CoRu2Rh (P-6m2)

CoRu2Rh was modelled from MoRu2Rh (P-6m2; itself made from Ru by substitution) by replacing Mo by Co.

Method
The geometry is from PBE (VASP, 450 eV cutoff) under symmetry constraints. Values from the machine-learned potential MACE-MPA-0 follow a separate relaxation.

Computing times, on virtual CPUs of a shared server
Method | k-points | One run
PBE (VASP) | 16×16×5 | 2.3 min on 1 CPU
MACE-MPA-0 | n/a | 1.2 s on 1 CPU
One run is the wall time to compute the 4-atom cell from scratch, at fixed geometry with those k-points, plus any analysis of its bands, orbitals and charges, which differs between methods.

The plasma energy is the unscreened one, from the bands' slopes on the Fermi surface, which was sampled on a fine grid of its own, and not on the k-mesh. It is not the plasmon's energy, which is shifted by transitions between bands. Among metals that have been measured, Drude fits to optical data mostly come within 10% of such values for simple and noble metals. They are up to about 40% lower for transition metals and their compounds, and lower still for strongly correlated ones. The mean over directions is a root mean square. Bulk CoRu2Rh was computed with parallel spins. At its relaxed geometry under PBE, the lower of two antiparallel starts ends within 15 meV per magnetic atom, so the true order is left open.

Structure
The crystal is hexagonal (P-6m2). Its primitive cell in POSCAR format:
CoRu2Rh
1.0
2.6852 0 0
-1.3426 2.3255 0
0 0 8.4198
Co Ru Rh
1 2 1
Direct
0 0 0.5
0.3333 0.6667 0.2605
0.3333 0.6667 0.7395
0 0 0

Properties
Method | Formation energy (eV/atom) | Spin moment per atom (μB) | Volume per atom (Å³) | Drude plasma energy (mean over directions), in eV
PBE | 0.087 | 0.26 | 13.14 | 6.45
MACE-MPA-0 | 0.094 | n/a | 13.27 | n/a

It has no band gap in PBE, and the states at the Fermi level are mainly Ru d, Co d and Rh d.

Stability
At 0 K, MACE-MPA-0 finds no imaginary vibration in a supercell of 64 atoms. In PBE it is unstable against its elements.